Computed properties of CaZrO3 (R-3c)

This crystal was built from BaZrO3 (R-3c) by replacing Ba by Ca.

Method
The geometry is from HSE06 (VASP, 520 eV cutoff) under symmetry constraints. Single-point runs followed with G0W0@HSE06 (VASP). Values from r2SCAN (VASP) follow a separate relaxation.

Computing times, on virtual CPUs of a shared Intel Xeon server
Method | k-points | One run
HSE06 (VASP) | 3×3×3 | 6.1 min on 8 CPUs
r2SCAN (VASP) | 6×6×6 | 3.9 min on 1 CPU
LAK (VASP) | 6×6×6 | 7.4 min on 1 CPU
TM (VASP) | 6×6×6 | 41 s on 8 CPUs
DD-r2SCANH (VASP) | 3×3×3 | 6.5 min on 4 CPUs
G0W0@HSE06 (VASP) | 2×2×2 | 7.9 min on 8 CPUs
evGW@r2SCAN (VASP) | 2×2×2 | 4.9 min on 6 CPUs
One run is the wall time to compute the 10-atom cell from scratch, at fixed geometry with those k-points, plus any analysis of its bands, orbitals and charges, which differs between methods. One run of DD-r2SCANH (VASP) leaves out the run for its permittivity. Semilocal runs correct the energies, forces and stresses of HSE06 (VASP) for a coarse k-mesh, and a single run's time leaves them out.

A machine-learned potential finds that this structure, once disturbed, distorts and gains at least 21 meV per atom. The G0W0@HSE06 gap is rough, as its basis and k-mesh aren't fully converged. The HSE06 k-mesh is coarse, which can put its gap about 0.05 eV off.

Structure
data_CaZrO3
_symmetry_space_group_name_H-M 'R-3c'
_symmetry_Int_Tables_number 167
_cell_length_a 5.699
_cell_length_b 5.699
_cell_length_c 14.007
_cell_angle_alpha 90
_cell_angle_beta 90
_cell_angle_gamma 120
loop_
_atom_site_label
_atom_site_fract_x
_atom_site_fract_y
_atom_site_fract_z
O1 0 0.5948 0.25
Zr1 0 0 0
Ca1 0 0 0.25

Stability
At 0 K, PBEsol in the program VASP finds it unstable, with imaginary vibration at the zone centre (down to 139i cm⁻¹).

Properties
Property | Method and value
Band gap (eV) | HSE06 gives 5.56, G0W0@HSE06 gives 6.12, r2SCAN gives 4.44
Formation energy (eV/atom) | HSE06 gives −3.444, r2SCAN gives −3.609
Volume per atom (Å³) | HSE06 gives 13.13, r2SCAN gives 13.21
Harmonic-mean electron mass (m_e) | r2SCAN gives 0.731
Harmonic-mean hole mass (m_e) | r2SCAN gives 0.78

In HSE06 the gap is direct; the valence edge is mainly O p; the conduction edge is mainly Zr d. evGW@r2SCAN tends to overestimate gaps. The self-consistent evGW@r2SCAN in the program VASP gives a band gap of 6.33 eV.

Experiment
A sample of this composition has been made, with a cell that fits Pnma (quoted by Alay-e-Abbas et al., 2017).